Relaxed structures from a DFT study of interstitial Ta in Si3N4 (P63/m)

They can include metastable forms and reference structures, such as a clean host or a free molecule. Learned potentials proposed many of the starting structures, and made any amorphous part.

A periodic cell (N96Si72Ta, charge +4, atomic moments summing to 0.7 μB), relaxed in r2SCAN:
169
Lattice="0 13.1731 0 11.4083 6.5866 0 -3.8028 6.5866 -11.6244" pbc="T T T"
N -2.435 8.548 -10.895
N 1.016 10.999 -10.909
N 3.803 10.971 -10.904
Si 5.387 11.647 -10.868
Si -2.213 11.656 -10.905
Si 2.425 12.011 -10.905
N -2.386 13.382 -10.909
N 5.227 13.373 -10.895
N 1.378 15.137 -10.909
Si -0.202 15.851 -10.904
Si 7.398 15.86 -10.869
N -2.783 17.596 -10.895
N 0.01 17.565 -10.904
N 4.826 17.573 -10.901
N 7.604 17.569 -10.904
Si 1.602 18.245 -10.893
Si -1.367 18.598 -10.869
Si 6.219 18.607 -10.893
N 1.403 19.969 -10.9
N 5.189 21.736 -10.9
Si 3.597 22.425 -10.893
Si 0.21 10.499 -9.456
N -1.376 11.198 -9.457
N 2.402 12.965 -9.457
Si -2.415 14.33 -9.456
Si 2.215 14.688 -9.456
N -1.017 15.354 -9.457
N -1.409 6.384 -9.434
Si -1.586 8.108 -9.433
N 0.004 8.784 -9.444
N 2.79 8.761 -9.442
N 6.239 11.203 -9.434
Si 5.184 14.328 -9.433
N 6.588 15.344 -9.434
N 3.803 15.367 -9.444
Si 4.013 17.086 -9.444
N 2.43 17.791 -9.442
N 6.198 19.551 -9.442
Si 1.388 20.917 -9.444
Si 6.018 21.275 -9.444
N 7.611 21.952 -9.444
Si 7.82 23.668 -9.434
Si -1.382 5.437 -7.984
N -2.42 8.565 -7.981
Si 3.603 9.259 -7.995
N 1.017 11.014 -7.995
N 3.814 10.975 -7.984
Si -2.222 11.647 -8.021
Si 5.405 11.654 -7.984
Si 2.438 12.008 -8.021
N -2.373 13.374 -7.995
N 5.205 13.378 -7.981
N 1.366 15.13 -7.995
Si 7.396 15.841 -7.984
Si -0.206 15.863 -8.021
N 0.001 17.572 -7.985
N 4.818 17.581 -7.986
N 7.603 17.558 -7.984
Si 1.593 18.247 -7.996
Si 6.222 18.598 -7.996
N 1.414 19.972 -7.986
N 5.186 21.725 -7.986
N 8.633 24.161 -7.981
Si 0.194 10.518 -6.571
N -1.386 11.201 -6.552
N 2.406 12.955 -6.553
Si 2.207 14.666 -6.571
N -1.01 15.362 -6.552
Si 9.016 20.921 -6.571
N -1.404 6.391 -6.527
Si 1.393 7.748 -6.544
Si -1.58 8.117 -6.536
N 0.018 8.807 -6.505
N 2.775 8.792 -6.534
Si 7.825 10.485 -6.536
N 6.243 11.196 -6.527
Si 5.173 14.329 -6.536
N 6.58 15.344 -6.527
N 3.777 15.368 -6.505
Si 4.006 17.088 -6.544
N 2.411 17.763 -6.535
N 6.232 19.549 -6.535
Si 6.019 21.268 -6.544
N 7.623 21.93 -6.505
N 0.003 4.397 -5.065
Si 1.604 5.073 -5.092
Si -1.39 5.44 -5.088
N 1.432 6.788 -5.089
N 5.168 8.541 -5.089
Si 3.597 9.249 -5.092
N 3.812 10.974 -5.065
N 8.65 10.963 -5.077
Si 5.412 11.658 -5.088
Si 2.48 12.013 -5.131
N 5.174 13.376 -5.077
N 9.002 15.179 -5.077
Si 7.396 15.832 -5.087
Si -0.231 15.897 -5.131
N 4.818 17.602 -5.089
N 7.603 17.56 -5.064
Si 9.168 18.194 -5.131
Si 6.217 18.609 -5.092
N 0.94 11.154 -5.039
N 1.284 14.995 -5.04
N 9.193 19.957 -5.04
N 2.41 4.56 -3.636
N 6.258 6.39 -3.636
Si 1.407 7.708 -3.635
Si 5.977 8.103 -3.635
N -0.001 8.728 -3.633
N 2.75 8.808 -3.636
N 7.564 8.812 -3.633
Si 0.26 10.372 -3.633
Si 7.808 10.537 -3.629
N 6.234 11.226 -3.629
N 2.243 12.993 -3.632
N 9.981 12.956 -3.629
Ta 0.004 13.171 -3.644
Si 5.226 14.318 -3.629
Si 9.792 14.663 -3.629
Si 2.3 14.796 -3.633
N -0.96 15.201 -3.632
N 6.611 15.335 -3.628
N 3.855 15.392 -3.633
Si 4.034 17.121 -3.635
N 10.136 17.91 -3.632
Si 8.858 20.937 -3.633
N 0.002 4.397 -2.2
N 4.819 4.43 -2.182
Si 1.603 5.071 -2.18
Si 6.219 5.435 -2.18
N 1.432 6.787 -2.181
N 5.167 8.541 -2.182
Si 3.596 9.251 -2.18
N 3.812 10.975 -2.2
N 8.648 10.963 -2.181
N 0.942 11.149 -2.226
Si 5.411 11.659 -2.169
Si 10.018 12.026 -2.169
N 5.175 13.377 -2.181
N 1.287 14.999 -2.226
N 9.002 15.178 -2.181
Si 7.397 15.832 -2.169
N 7.604 17.559 -2.2
N 9.188 19.958 -2.225
Si -0.229 2.723 -2.134
Si 2.479 12.012 -2.134
Si 9.168 18.196 -2.134
N 0.017 8.804 -0.76
N 7.621 8.758 -0.759
N 3.779 15.369 -0.759
Si 4.007 3.915 -0.727
N 2.411 4.589 -0.738
N 6.233 6.377 -0.738
Si 1.392 7.747 -0.727
Si 9.013 7.747 -0.695
Si 6.018 8.096 -0.727
N 2.774 8.792 -0.738
N 10.398 8.771 -0.714
Si 0.196 10.515 -0.695
Si 7.822 10.486 -0.721
N 6.24 11.197 -0.728
N 2.402 12.957 -0.714
N 10.004 12.975 -0.729
Si 5.176 14.33 -0.721
Si 2.208 14.669 -0.695
Si 9.828 14.701 -0.721
N 6.582 15.346 -0.728
N 10.025 17.789 -0.714

A periodic cell (N48Si36Ta, charge +4, net moment 1 μB), relaxed in HSE06:
85
Lattice="3.8028 -6.5866 5.8122 -7.6055 0 5.8122 -3.8028 -6.5866 -5.8122" pbc="T T T"
N -2.754 -8.798 -2.171
N -6.223 -6.386 -2.171
N -2.398 -4.587 -2.171
N -1.014 -10.991 -0.706
Si -3.581 -9.276 -0.722
N -5.178 -8.601 -0.721
N -8.99 -6.796 -0.705
N -1.358 -6.787 -0.721
Si -6.222 -5.431 -0.722
Si -1.57 -5.066 -0.722
N -4.837 -4.386 -0.721
N -1.369 -1.986 -0.706
Si -0.202 -10.502 0.749
N -7.587 -8.784 0.746
N -2.772 -8.753 0.725
N 0.005 -8.783 0.746
Si -5.987 -8.109 0.725
Si -1.38 -7.733 0.725
N -6.173 -6.393 0.724
N -2.427 -4.627 0.725
Si -4.007 -3.932 0.725
N -3.792 -2.207 0.746
Si -2.199 -1.528 0.75
Si -8.973 -7.744 0.75
Si -2.369 -12.033 2.192
Si -5.299 -11.551 2.184
N -3.741 -10.961 2.186
N -0.99 -11.01 2.193
Si -3.559 -9.233 2.179
N -5.185 -8.626 2.177
N -9.018 -6.807 2.194
N -1.332 -6.78 2.177
Si -6.195 -5.472 2.178
Si 1.261 -5.417 2.184
Si -9.215 -5.101 2.193
Si -1.618 -5.069 2.178
N -7.6 -4.449 2.185
N -4.856 -4.367 2.177
N -0.03 -4.363 2.185
Si -7.334 -2.805 2.185
Si 0.211 -2.639 2.192
N -1.366 -1.957 2.193
N -6.309 -11.355 3.594
Si -0.199 -10.513 3.647
N -7.599 -8.789 3.621
N 0.016 -8.79 3.621
N -2.779 -8.731 3.641
Si -6.005 -8.116 3.614
Si -8.984 -7.741 3.647
Si -1.364 -7.745 3.615
N -6.151 -6.397 3.64
N 1.595 -6.39 3.594
N -2.443 -4.644 3.64
Si -4.005 -3.912 3.615
N -3.79 -2.195 3.621
N -6.659 -2.026 3.593
Si -2.191 -1.519 3.647
Si -7.829 -10.463 3.679
Si 1.581 -8.153 3.679
Si -5.124 -1.157 3.68
Si -5.383 -11.669 5.116
N -3.804 -10.957 5.093
Si -3.605 -9.241 5.067
N -5.2 -8.595 5.074
N -1.352 -6.809 5.074
Si -6.18 -5.427 5.067
Si 1.403 -5.431 5.115
Si -1.588 -5.104 5.067
N -7.566 -4.395 5.091
N -4.821 -4.37 5.074
N -0.002 -4.419 5.092
Si -7.393 -2.672 5.115
N -6.213 -11.181 6.548
Si -6.034 -8.153 6.503
Si -1.317 -7.751 6.503
N 1.395 -6.393 6.548
Si -4.022 -3.869 6.503
N -6.556 -2.198 6.548
N -2.865 -8.598 6.587
N -5.996 -6.39 6.586
N -2.513 -4.782 6.586
N -5.061 -8.432 7.996
N -1.563 -6.77 7.996
Ta -3.789 -6.594 7.974
N -4.749 -4.572 7.995

A periodic cell (N48Si36Ta, charge +3, net moment 2 μB), relaxed in HSE06:
85
Lattice="3.8028 -6.5866 5.8122 -7.6055 0 5.8122 -3.8028 -6.5866 -5.8122" pbc="T T T"
N -2.762 -8.795 -2.162
N -6.212 -6.384 -2.162
N -2.399 -4.601 -2.162
N -1.011 -11.024 -0.706
Si -3.589 -9.264 -0.714
N -5.183 -8.586 -0.718
N -9.018 -6.786 -0.705
N -1.37 -6.803 -0.717
Si -6.205 -5.433 -0.714
Si -1.579 -5.083 -0.714
N -4.82 -4.392 -0.718
N -1.344 -1.971 -0.706
Si -0.208 -10.523 0.748
N -7.591 -8.764 0.741
N -2.782 -8.76 0.735
N -0.012 -8.799 0.74
Si -5.987 -8.097 0.73
Si -8.985 -7.732 0.749
Si -1.391 -7.744 0.73
N -6.172 -6.384 0.734
N -2.419 -4.635 0.734
Si -3.995 -3.939 0.73
N -3.771 -2.217 0.741
Si -2.18 -1.526 0.748
Si -2.389 -12.03 2.202
Si -5.337 -11.591 2.226
N -3.768 -10.974 2.193
N -0.998 -11.013 2.198
Si -3.571 -9.251 2.185
N -5.181 -8.605 2.179
N -9.016 -6.802 2.199
N -1.355 -6.792 2.179
Si -6.202 -5.455 2.184
Si 1.31 -5.434 2.226
Si -9.2 -5.089 2.203
Si -1.6 -5.074 2.185
N -7.596 -4.423 2.192
N -4.837 -4.384 2.179
N -0.008 -4.383 2.192
Si -7.346 -2.756 2.228
Si 0.216 -2.661 2.203
N -1.36 -1.965 2.199
Si -0.191 -10.509 3.646
N -7.606 -8.806 3.626
N 0.033 -8.791 3.626
N -2.768 -8.75 3.639
Si -6.015 -8.127 3.619
Si -8.983 -7.754 3.647
Si -1.351 -7.753 3.619
N -6.17 -6.401 3.638
N -2.435 -4.629 3.639
Si -4.007 -3.9 3.619
N -3.8 -2.183 3.626
Si -2.2 -1.517 3.647
N -6.212 -11.209 3.662
Si -7.797 -10.509 3.678
Si 1.603 -8.105 3.678
N 1.418 -6.383 3.661
N -6.576 -2.19 3.662
Si -5.179 -1.167 3.679
Si -5.37 -11.647 5.126
N -3.778 -10.967 5.119
Si -3.588 -9.265 5.067
N -5.173 -8.564 5.084
N -1.394 -6.804 5.083
Si -6.206 -5.434 5.067
Si 1.375 -5.434 5.126
Si -1.579 -5.081 5.067
N -7.585 -4.418 5.119
N -4.808 -4.409 5.083
N -0.01 -4.396 5.119
Si -7.378 -2.7 5.126
Si -6.048 -8.183 6.519
Si -1.286 -7.752 6.518
Si -4.039 -3.845 6.518
N -6.204 -11.168 6.566
N -2.848 -8.611 6.569
N -6.01 -6.401 6.567
N 1.378 -6.395 6.565
N -2.514 -4.766 6.568
N -6.547 -2.216 6.566
Ta -3.79 -6.593 7.278
N -5.068 -8.42 7.99
N -1.572 -6.785 7.99
N -4.734 -4.576 7.989

A periodic cell (N48Si36Ta, charge +2, net moment 3 μB), relaxed in HSE06:
85
Lattice="3.8028 -6.5866 5.8122 -7.6055 0 5.8122 -3.8028 -6.5866 -5.8122" pbc="T T T"
N -2.763 -8.794 -2.185
N -6.223 -6.404 -2.185
N -2.423 -4.602 -2.185
N -1.025 -10.983 -0.711
Si -3.581 -9.279 -0.731
N -5.169 -8.581 -0.729
N -8.987 -6.815 -0.71
N -1.405 -6.793 -0.729
Si -6.234 -5.453 -0.731
Si -1.594 -5.068 -0.732
N -4.834 -4.428 -0.73
N -1.396 -2.003 -0.711
Si -0.206 -10.501 0.743
N -7.61 -8.814 0.738
N -2.771 -8.773 0.718
N 0.017 -8.79 0.737
Si -6.012 -8.132 0.72
Si -8.98 -7.765 0.743
Si -1.372 -7.748 0.719
N -6.2 -6.408 0.717
N -2.437 -4.62 0.717
Si -4.024 -3.921 0.719
N -3.815 -2.197 0.738
Si -2.223 -1.535 0.743
Si -5.359 -11.612 2.142
Si 1.315 -5.443 2.14
Si -7.364 -2.748 2.141
Si -2.403 -12.036 2.183
N -3.784 -10.989 2.174
N -1.01 -11.019 2.182
Si -3.581 -9.265 2.163
N -5.183 -8.599 2.173
N -9.025 -6.809 2.183
N -1.382 -6.797 2.173
Si -6.22 -5.46 2.162
Si -9.21 -5.095 2.183
Si -1.606 -5.076 2.162
N -7.612 -4.424 2.173
N -4.842 -4.406 2.172
N -0.012 -4.389 2.173
Si 0.204 -2.67 2.183
N -1.373 -1.973 2.183
N -6.311 -11.338 3.614
Si -0.222 -10.522 3.637
N -7.599 -8.777 3.627
N -2.792 -8.768 3.618
N -0.019 -8.798 3.626
Si -6.001 -8.106 3.617
Si -1.4 -7.752 3.617
Si -8.991 -7.74 3.638
N -6.186 -6.392 3.618
N 1.555 -6.402 3.614
N -2.43 -4.641 3.618
Si -4.007 -3.944 3.617
N -3.79 -2.225 3.627
N -6.652 -2.06 3.613
Si -2.196 -1.538 3.638
Si -7.847 -10.453 3.659
Si 1.557 -8.176 3.658
Si -5.117 -1.171 3.659
Si -5.393 -11.683 5.102
N -3.82 -10.997 5.062
Si -3.597 -9.286 5.058
N -5.18 -8.577 5.073
N -1.402 -6.805 5.073
Si -6.231 -5.435 5.057
Si 1.394 -5.436 5.103
Si -1.58 -5.079 5.058
N -7.602 -4.387 5.062
N -4.825 -4.419 5.073
N 0.013 -4.417 5.062
Si -7.409 -2.681 5.101
N -6.228 -11.21 6.539
N -2.778 -8.804 6.511
Si -6.015 -8.104 6.51
Si -1.394 -7.765 6.51
N -6.224 -6.386 6.51
N 1.403 -6.396 6.54
N -2.407 -4.611 6.511
Si -3.999 -3.933 6.511
N -6.583 -2.195 6.539
N -5.097 -8.449 7.998
N -1.555 -6.799 7.998
N -4.757 -4.555 7.999
Ta -3.803 -6.6 8.712

A periodic cell (N48Si36Ta, charge +1, net moment 2 μB), relaxed in HSE06:
85
Lattice="3.8028 -6.5866 5.8122 -7.6055 0 5.8122 -3.8028 -6.5866 -5.8122" pbc="T T T"
N -2.769 -8.787 -2.184
N -6.223 -6.399 -2.184
N -2.425 -4.616 -2.183
N -1.045 -10.963 -0.692
Si -3.582 -9.277 -0.731
N -5.165 -8.565 -0.73
N -8.98 -6.813 -0.71
N -1.408 -6.802 -0.729
Si -6.232 -5.447 -0.733
Si -1.594 -5.075 -0.73
N -4.828 -4.425 -0.734
N -1.402 -2.037 -0.684
Si -0.21 -10.499 0.748
N -7.606 -8.806 0.729
N -2.777 -8.776 0.722
N 0.017 -8.79 0.733
Si -6.012 -8.125 0.718
Si -8.976 -7.762 0.741
Si -1.374 -7.754 0.721
N -6.198 -6.399 0.717
N -2.44 -4.635 0.718
Si -4.023 -3.924 0.719
N -3.813 -2.204 0.74
Si -2.225 -1.538 0.746
Si -5.428 -11.65 2.14
Si 1.336 -5.436 2.143
Si -7.363 -2.712 2.133
Si -2.427 -12.027 2.183
N -3.823 -11.002 2.171
N -1.024 -11.007 2.19
Si -3.592 -9.283 2.164
N -5.181 -8.584 2.17
N -9.014 -6.808 2.185
N -1.382 -6.802 2.172
Si -6.227 -5.451 2.164
Si -9.2 -5.09 2.188
Si -1.601 -5.082 2.161
N -7.609 -4.406 2.174
N -4.837 -4.413 2.172
N -0.011 -4.391 2.166
Si 0.203 -2.673 2.185
N -1.374 -1.972 2.189
N -6.294 -11.31 3.64
Si -0.211 -10.504 3.637
N -7.603 -8.795 3.626
N -2.779 -8.78 3.61
N 0.021 -8.785 3.629
Si -6.012 -8.111 3.612
Si -1.376 -7.761 3.617
Si -8.984 -7.749 3.636
N -6.197 -6.392 3.615
N 1.529 -6.378 3.618
N -2.428 -4.642 3.611
Si -4.006 -3.941 3.615
N -3.791 -2.224 3.634
N -6.648 -2.093 3.629
Si -2.201 -1.532 3.64
Si -7.848 -10.489 3.666
Si 1.626 -8.138 3.66
Si -5.139 -1.179 3.657
Si -5.397 -11.68 5.109
N -3.82 -10.998 5.067
Si -3.593 -9.289 5.052
N -5.175 -8.57 5.059
N -1.402 -6.806 5.07
Si -6.235 -5.439 5.059
Si 1.392 -5.433 5.102
Si -1.577 -5.077 5.054
N -7.606 -4.395 5.071
N -4.829 -4.422 5.064
N 0.011 -4.41 5.06
Si -7.409 -2.685 5.109
N -2.758 -8.824 6.492
Si -6.011 -8.107 6.503
Si -1.391 -7.768 6.51
N -6.231 -6.388 6.509
N 1.402 -6.395 6.542
N -2.401 -4.577 6.484
Si -3.999 -3.929 6.503
N -6.58 -2.192 6.548
N -6.234 -11.217 6.552
N -5.114 -8.477 7.972
N -1.529 -6.823 7.994
N -4.761 -4.522 7.983
Ta -3.803 -6.6 8.712

A periodic cell (N48Si36Ta, net moment 1 μB), relaxed in HSE06:
85
Lattice="3.8028 -6.5866 5.8122 -7.6055 0 5.8122 -3.8028 -6.5866 -5.8122" pbc="T T T"
N -2.777 -8.786 -2.182
N -6.21 -6.396 -2.181
N -2.422 -4.618 -2.181
N -1.058 -10.953 -0.677
Si -3.59 -9.276 -0.73
N -5.172 -8.563 -0.734
N -8.945 -6.802 -0.675
N -1.418 -6.806 -0.732
Si -6.227 -5.446 -0.73
Si -1.592 -5.078 -0.73
N -4.818 -4.432 -0.734
N -1.406 -2.047 -0.676
N -7.604 -8.804 0.73
N -2.788 -8.769 0.721
N 0.007 -8.791 0.73
Si -6.014 -8.123 0.717
Si -1.378 -7.755 0.718
N -6.187 -6.395 0.72
N -2.433 -4.638 0.721
Si -4.016 -3.924 0.718
N -3.81 -2.206 0.73
Si -0.213 -10.498 0.751
Si -8.973 -7.761 0.752
Si -2.222 -1.543 0.751
Si 1.398 -5.486 2.136
Si -7.369 -2.654 2.136
Si -2.429 -12.024 2.19
N -3.826 -11.002 2.168
N -1.023 -11.005 2.196
Si -3.598 -9.286 2.161
N -5.184 -8.582 2.169
N -9.005 -6.805 2.197
N -1.396 -6.805 2.168
Si -6.231 -5.435 2.161
Si -9.186 -5.078 2.19
Si -1.58 -5.08 2.162
N -7.603 -4.379 2.167
N -4.828 -4.414 2.169
N 0.021 -4.42 2.167
Si 0.207 -2.699 2.189
N -1.378 -1.992 2.197
N -6.26 -11.3 3.649
Si -0.205 -10.501 3.638
N -7.608 -8.821 3.633
N -2.779 -8.782 3.603
N 0.023 -8.785 3.632
Si -6.025 -8.122 3.61
Si -8.98 -7.765 3.639
Si -1.374 -7.763 3.61
N -6.206 -6.396 3.602
N 1.495 -6.379 3.649
N -2.425 -4.623 3.603
Si -4.01 -3.915 3.611
N -3.824 -2.195 3.633
N -6.645 -2.123 3.649
Si -2.223 -1.534 3.639
Si -7.842 -10.546 3.663
Si 1.634 -8.126 3.663
Si -5.201 -1.129 3.663
Si -3.59 -9.289 5.049
Si -6.238 -5.44 5.048
Si -1.58 -5.071 5.049
Si -5.389 -11.68 5.115
N -3.81 -10.996 5.07
N -5.175 -8.575 5.054
N -1.406 -6.802 5.055
Si 1.389 -5.435 5.115
N -7.607 -4.397 5.07
N -4.827 -4.424 5.054
N 0.008 -4.408 5.07
Si -7.409 -2.687 5.115
N -2.744 -8.835 6.476
Si -6.018 -8.107 6.497
Si -1.389 -7.766 6.497
N -6.266 -6.4 6.474
N -2.397 -4.567 6.476
Si -4 -3.927 6.497
N -6.233 -11.212 6.558
N 1.407 -6.399 6.558
N -6.581 -2.191 6.558
Si -1.635 -5.075 7.949
N -5.147 -8.486 7.963
N -1.497 -6.822 7.963
N -4.763 -4.494 7.963
Ta -3.803 -6.601 8.726

A periodic cell (N48Si36Ta, charge -1), relaxed in HSE06:
85
Lattice="3.8028 -6.5866 5.8122 -7.6055 0 5.8122 -3.8028 -6.5866 -5.8122" pbc="T T T"
N -2.784 -8.763 -2.183
N -6.197 -6.384 -2.183
N -2.429 -4.617 -2.183
N -1.08 -10.891 -0.666
Si -3.581 -9.271 -0.728
N -5.165 -8.55 -0.733
N -8.887 -6.796 -0.662
N -1.422 -6.789 -0.729
Si -6.237 -5.44 -0.728
Si -1.592 -5.056 -0.729
N -4.821 -4.428 -0.732
N -1.439 -2.079 -0.665
N -7.601 -8.808 0.738
N -2.784 -8.75 0.724
N 0.021 -8.77 0.738
Si -6.013 -8.123 0.721
Si -1.368 -7.739 0.722
N -6.183 -6.39 0.724
N -2.44 -4.628 0.724
Si -4.026 -3.908 0.721
N -3.826 -2.19 0.737
Si -0.211 -10.474 0.753
Si -8.963 -7.757 0.755
Si -2.235 -1.536 0.754
Si -2.429 -12.012 2.186
N -3.824 -10.992 2.165
N -1.025 -10.987 2.198
Si -3.596 -9.276 2.162
N -5.177 -8.56 2.176
N -8.998 -6.796 2.2
N -1.408 -6.792 2.175
Si -6.233 -5.425 2.162
Si -9.186 -5.068 2.187
Si -1.58 -5.066 2.163
N -7.605 -4.369 2.165
N -4.822 -4.414 2.177
N 0.021 -4.405 2.165
Si 0.206 -2.686 2.187
N -1.384 -1.984 2.199
N -6.246 -11.263 3.643
Si -0.207 -10.489 3.642
N -7.606 -8.808 3.641
N -2.779 -8.778 3.606
N 0.021 -8.773 3.639
Si -6.025 -8.11 3.618
Si -8.978 -7.753 3.644
Si -1.376 -7.753 3.617
N -6.213 -6.382 3.606
N 1.467 -6.368 3.642
N -2.42 -4.606 3.607
Si -4.009 -3.903 3.619
N -3.825 -2.184 3.64
N -6.63 -2.134 3.643
Si -2.225 -1.524 3.642
Si -7.842 -10.545 3.672
Si 1.642 -8.11 3.671
Si -5.21 -1.109 3.674
Si -5.41 -11.69 5.109
N -3.822 -10.995 5.067
Si -3.592 -9.29 5.051
N -5.169 -8.556 5.059
N -1.416 -6.788 5.058
Si -6.249 -5.419 5.051
Si 1.418 -5.431 5.108
Si -1.568 -5.055 5.051
N -7.61 -4.368 5.068
N -4.824 -4.421 5.06
N 0.023 -4.403 5.066
Si -7.417 -2.646 5.108
N -2.723 -8.873 6.47
Si -5.997 -8.074 6.509
Si -1.417 -7.747 6.507
N -6.32 -6.38 6.469
N -2.364 -4.511 6.469
Si -3.991 -3.943 6.508
N -6.24 -11.208 6.558
N 1.416 -6.39 6.557
N -6.585 -2.17 6.558
Si -3.564 -9.22 7.945
Si -6.2 -5.478 7.945
Si -1.644 -5.069 7.944
N -5.16 -8.5 7.974
N -1.464 -6.811 7.973
N -4.779 -4.455 7.973
Ta -3.803 -6.586 8.709

A periodic cell (N48Si36Ta, charge -3), relaxed in HSE06:
85
Lattice="3.8028 -6.5866 5.8122 -7.6055 0 5.8122 -3.8028 -6.5866 -5.8122" pbc="T T T"
N -2.789 -8.77 -2.171
N -6.196 -6.38 -2.17
N -2.419 -4.612 -2.172
Si -3.582 -9.28 -0.721
N -5.166 -8.552 -0.729
N -1.427 -6.791 -0.734
Si -6.239 -5.436 -0.721
Si -1.583 -5.052 -0.722
N -4.818 -4.427 -0.731
N -1.081 -10.89 -0.626
N -8.891 -6.799 -0.629
N -1.439 -2.079 -0.636
N -7.606 -8.811 0.737
N 0.022 -8.768 0.738
N -2.788 -8.75 0.724
Si -6.022 -8.125 0.714
Si -1.367 -7.742 0.714
N -6.177 -6.387 0.727
N -2.439 -4.626 0.721
Si -4.023 -3.898 0.714
N -3.828 -2.183 0.736
Si -0.207 -10.475 0.777
Si -8.97 -7.763 0.778
Si -2.235 -1.533 0.773
Si -2.435 -12.006 2.198
N -3.838 -10.992 2.166
N -1.026 -10.986 2.22
Si -3.604 -9.28 2.158
N -5.187 -8.567 2.164
N -8.998 -6.791 2.219
N -1.409 -6.797 2.162
Si -6.228 -5.415 2.16
Si -9.175 -5.058 2.198
Si -1.575 -5.07 2.155
N -7.594 -4.354 2.166
N -4.818 -4.407 2.163
N 0.027 -4.42 2.164
Si 0.205 -2.699 2.199
N -1.386 -1.992 2.219
Si -0.198 -10.485 3.648
N -7.617 -8.826 3.638
N -2.776 -8.778 3.586
N 0.036 -8.771 3.638
Si -6.036 -8.122 3.607
Si -8.983 -7.765 3.646
Si -1.367 -7.757 3.607
N -6.213 -6.388 3.587
N -2.418 -4.597 3.587
Si -4.01 -3.89 3.604
N -3.832 -2.169 3.64
N -6.244 -11.265 3.663
Si -7.863 -10.578 3.676
Si 1.674 -8.109 3.673
N 1.476 -6.364 3.658
N -6.634 -2.13 3.666
Si -2.23 -1.521 3.651
Si -5.228 -1.083 3.68
Si -3.596 -9.289 5.029
N -5.173 -8.555 5.037
N -1.42 -6.788 5.032
Si -6.24 -5.414 5.027
Si -1.567 -5.057 5.031
N -4.817 -4.421 5.031
Si -5.418 -11.695 5.119
N -3.824 -10.995 5.069
Si 1.43 -5.437 5.123
N -7.605 -4.366 5.068
N 0.026 -4.409 5.068
Si -7.417 -2.636 5.121
N -2.724 -8.871 6.434
N -6.315 -6.378 6.436
N -2.363 -4.512 6.44
Si -5.99 -8.069 6.498
Si -1.429 -7.74 6.492
Si -3.991 -3.954 6.495
N -6.236 -11.209 6.581
N 1.42 -6.389 6.584
N -6.592 -2.169 6.585
Si -3.547 -9.191 7.942
Si -6.183 -5.502 7.937
Si -1.674 -5.068 7.943
N -4.775 -4.462 7.948
N -5.162 -8.497 7.954
N -1.474 -6.812 7.955
Ta -3.802 -6.587 8.713

A periodic cell (N48Si36Ta, charge +5), relaxed in HSE06:
85
Lattice="3.8028 -6.5866 5.8122 -7.6055 0 5.8122 -3.8028 -6.5866 -5.8122" pbc="T T T"
N -2.748 -8.805 -2.168
N -6.231 -6.387 -2.169
N -2.394 -4.58 -2.168
N -1.021 -10.979 -0.694
Si -3.58 -9.28 -0.722
N -5.181 -8.612 -0.72
N -8.976 -6.795 -0.693
N -1.347 -6.784 -0.72
Si -6.225 -5.429 -0.722
Si -1.568 -5.064 -0.722
N -4.845 -4.378 -0.72
N -1.376 -1.999 -0.693
N -7.583 -8.787 0.749
N -2.774 -8.752 0.725
N 0.007 -8.777 0.748
Si -5.984 -8.107 0.722
Si -1.381 -7.732 0.722
N -6.17 -6.391 0.725
N -2.427 -4.629 0.726
Si -4.007 -3.933 0.722
N -3.798 -2.209 0.749
Si -0.205 -10.497 0.759
Si -8.967 -7.744 0.76
Si -2.202 -1.533 0.76
Si -2.372 -12.034 2.196
Si -5.307 -11.56 2.184
N -3.755 -10.965 2.185
N -0.998 -11.004 2.198
Si -3.562 -9.235 2.174
N -5.198 -8.653 2.174
N -9.01 -6.802 2.198
N -1.303 -6.779 2.174
Si -6.196 -5.467 2.174
Si 1.272 -5.42 2.183
Si -9.214 -5.097 2.197
Si -1.615 -5.071 2.175
N -7.596 -4.434 2.185
N -0.02 -4.374 2.185
N -4.874 -4.341 2.174
Si -7.337 -2.792 2.183
Si 0.214 -2.641 2.197
N -1.365 -1.967 2.198
N -6.365 -11.438 3.591
Si -0.2 -10.516 3.65
N -7.601 -8.791 3.617
N 0.019 -8.79 3.618
N -2.783 -8.724 3.635
Si -6.011 -8.116 3.605
Si -1.36 -7.751 3.605
Si -8.985 -7.738 3.65
N -6.142 -6.397 3.634
N 1.694 -6.397 3.591
N -2.447 -4.652 3.635
Si -4.002 -3.906 3.605
N -3.792 -2.191 3.618
N -6.702 -1.937 3.591
Si -2.188 -1.52 3.65
Si -7.846 -10.457 3.689
Si 1.584 -8.171 3.69
Si -5.111 -1.146 3.69
Si -5.386 -11.677 5.129
N -3.811 -10.949 5.092
Si -3.618 -9.232 5.052
N -5.215 -8.609 5.061
N -1.332 -6.815 5.062
Si -6.165 -5.42 5.052
Si 1.412 -5.429 5.129
Si -1.59 -5.12 5.053
N -7.555 -4.394 5.09
N -0.006 -4.429 5.091
N -4.826 -4.35 5.061
Si -7.399 -2.666 5.129
Si -6.032 -8.165 6.493
Si -1.307 -7.744 6.494
Si -4.033 -3.863 6.493
N -6.214 -11.175 6.552
N -2.908 -8.514 6.587
N -5.899 -6.394 6.586
N 1.392 -6.398 6.553
N -2.567 -4.864 6.587
N -6.55 -2.199 6.553
N -5.054 -8.417 7.996
N -1.58 -6.771 7.996
Ta -3.791 -6.594 7.978
N -4.739 -4.587 7.995
